Relaxed structures: HfSnO4

The crystal structure of HfSnO4 was changed from R-3m to Cmmm, I41/a or P21/c. The composition was held, and the atoms and the lattice relaxed within each structure's symmetry.

HfSnO4 (I41/a), unstable to distortion according to a learned potential, relaxed in r2SCAN (VASP):
{"group": "I4_1/a", "origin": 2, "cell": {"a": 5.063, "c": 10.53}, "sites": [["Hf", "4b", 0, 0.25, 0.625], ["O", "16f", 0.209, 0.4794, 0.7828], ["Sn", "4a", 0, 0.25, 0.125]]}
